Tetragonal SrPt2Zn4 from first principles

The starting structure is a calculated one from the Alexandria database (agm005949773).

Method
Structure relaxed by r2SCAN in our DFT code. Also run on that structure: the hybrid HSE06 (our DFT code). Relaxed separately: PBEsol (our DFT code) and the machine-learned potential SevenNet-l3i5.

Computing times, on virtual CPUs of a shared AMD EPYC server
Method | k-points | One run
r2SCAN (our DFT code) | 4×4×8 | 89 s on 1 CPU
r2SCAN (VASP) | 4×4×8 | not given
PBEsol (our DFT code) | 4×4×8 | 52 s on 1 CPU
r2SCAN+SOC (our DFT code) | 4×4×8 | 2.1 min on 2 CPUs
HSE06 (our DFT code) | 4×4×8 | 81 s on 8 CPUs
HISS (our DFT code) | 4×4×8 | 65 s on 8 CPUs
SevenNet-l3i5 | n/a | under 1 s on 1 CPU
One run is the wall time to compute the 14-atom cell from scratch, at fixed geometry with those k-points, plus any analysis of its bands, orbitals and charges, which differs between methods.

HSE06 tends to make a metal's bands too wide and its moments too large, so a GGA is often nearer to measurement. The density of states is a broadened average over interpolated bands, and can be 20% or more from the value at the Fermi level itself.

Properties
Formation energy (eV/atom): r2SCAN gives −0.629, PBEsol gives −0.546, SevenNet-l3i5 gives −0.573
Volume per atom (Å³): r2SCAN gives 17.66, PBEsol gives 17.32, SevenNet-l3i5 gives 18.52
Bulk modulus (GPa): PBEsol gives 102
Density of states within 0.4 eV of E_F (states/eV per atom): r2SCAN gives 0.27, HSE06 gives 0.23, PBEsol gives 0.29
Highest phonon at Γ (cm⁻¹): PBEsol gives 203, SevenNet-l3i5 gives 182

It has no band gap in r2SCAN. It has none in HSE06 or HISS either.

Stability
At 0 K, PBEsol finds no imaginary vibration at the zone centre, though SevenNet-l3i5 finds almost no stiffness against one strain.

Structure
The crystal is tetragonal (P42/mnm). Its primitive cell in fractional coordinates:
a, b, c = 7.722, 7.722, 4.145 Å; α, β, γ = 90°, 90°, 90°
Zn 0.1479 0.591 0
Zn 0.8521 0.409 0
Zn 0.909 0.6479 0.5
Zn 0.091 0.3521 0.5
Zn 0.6479 0.909 0.5
Zn 0.3521 0.091 0.5
Zn 0.409 0.8521 0
Zn 0.591 0.1479 0
Sr 0 0 0
Sr 0.5 0.5 0.5
Pt 0.2779 0.2779 0
Pt 0.7221 0.7221 0
Pt 0.2221 0.7779 0.5
Pt 0.7779 0.2221 0.5